Hf8Ni (I4/mmm)

Hf8Ni was modelled from Ta8Ni (I4/mmm) by replacing Ta by Hf.

The geometry is from r2SCAN (our DFT code, 500 eV cutoff) under symmetry constraints. Values from PBEsol (our DFT code) and the machine-learned potential MACE-MPA-0 follow a separate relaxation.

Computing times, on virtual CPUs of a shared AMD EPYC server
Method | k-points | One run
r2SCAN (our DFT code) | 10×10×10 | 2 min on 2 CPUs
r2SCAN (VASP) | 10×10×10 | not given
PBEsol (our DFT code) | 10×10×10 | 2.1 min on 1 CPU
r2SCAN (our DFT code, second run) | 10×10×10 | 92 s on 2 CPUs
MACE-MPA-0 | n/a | under 1 s on 1 CPU
One run is the wall time to compute the 9-atom cell from scratch, at fixed geometry with those k-points, plus any analysis of its bands, orbitals and charges, which differs between methods.

A machine-learned potential finds that this structure, once disturbed, distorts and gains at least 44 meV per atom. The properties listed below are for a state with no moment on Ni. The density of states is a broadened average over interpolated bands, and can be 20% or more from the value at the Fermi level itself.

data_Hf8Ni
_symmetry_space_group_name_H-M 'I4/mmm'
_symmetry_Int_Tables_number 139
_cell_length_a 10.691
_cell_length_b 10.691
_cell_length_c 3.248
_cell_angle_alpha 90
_cell_angle_beta 90
_cell_angle_gamma 90
loop_
_atom_site_label
_atom_site_fract_x
_atom_site_fract_y
_atom_site_fract_z
Ni1 0 0 0
Hf1 0.3439 0.3439 0
Hf2 0 0.3337 0

At 0 K, MACE-MPA-0 finds it unstable, with imaginary vibration at the zone centre (down to 48i cm⁻¹). In r2SCAN it is unstable against its elements.

Property | Method and value
Formation energy (eV/atom) | r2SCAN gives 0.106, PBEsol gives 0.055, MACE-MPA-0 gives 0.039
Volume per atom (Å³) | r2SCAN gives 20.62, PBEsol gives 19.95, MACE-MPA-0 gives 21.04
Density of states at E_F (states/eV per atom) | r2SCAN gives 1.41, PBEsol gives 1.39

It has no band gap in r2SCAN, and the states at the Fermi level are mainly Hf d.